Relaxed structures: InNbC2

Biaxial strain was applied to InNbC2 in the (0001) plane. Positive strain is tensile. Indices refer to the conventional cell of the ordered crystal (P63mc). The atoms and the rest of the lattice relaxed, so that the only stress is the imposed one.

InNbC2 (P63mc), -1.5% biaxial strain in the (0001) plane, relaxed in PBEsol (VASP):
{"group": "P6_3mc", "cell": {"a": 3.509, "c": 11.135}, "sites": [["C", "2a", 0, 0, 0.0122], ["C", "2b", "1/3", "2/3", 0.2358], ["In", "2b", "1/3", "2/3", 0.4412], ["Nb", "2a", 0, 0, 0.1869]]}

InNbC2 (P63mc), -3% biaxial strain in the (0001) plane, relaxed in PBEsol (VASP):
{"group": "P6_3mc", "cell": {"a": 3.456, "c": 11.307}, "sites": [["C", "2a", 0, 0, 0.0134], ["C", "2b", "1/3", "2/3", 0.238], ["In", "2b", "1/3", "2/3", 0.4394], ["Nb", "2a", 0, 0, 0.1852]]}

InNbC2 (P63mc), -4.5% biaxial strain in the (0001) plane, relaxed in PBEsol (VASP):
{"group": "P6_3mc", "cell": {"a": 3.402, "c": 11.477}, "sites": [["C", "2a", 0, 0, 0.0146], ["C", "2b", "1/3", "2/3", 0.2403], ["In", "2b", "1/3", "2/3", 0.4376], ["Nb", "2a", 0, 0, 0.1835]]}

InNbC2 (P63mc), -4.5% biaxial strain in the (0001) plane, other dimensions held, relaxed in PBEsol (VASP):
{"group": "P6_3mc", "cell": {"a": 3.402, "c": 10.964}, "sites": [["C", "2a", 0, 0, 0.0115], ["C", "2b", "1/3", "2/3", 0.2385], ["In", "2b", "1/3", "2/3", 0.4394], ["Nb", "2a", 0, 0, 0.1866]]}
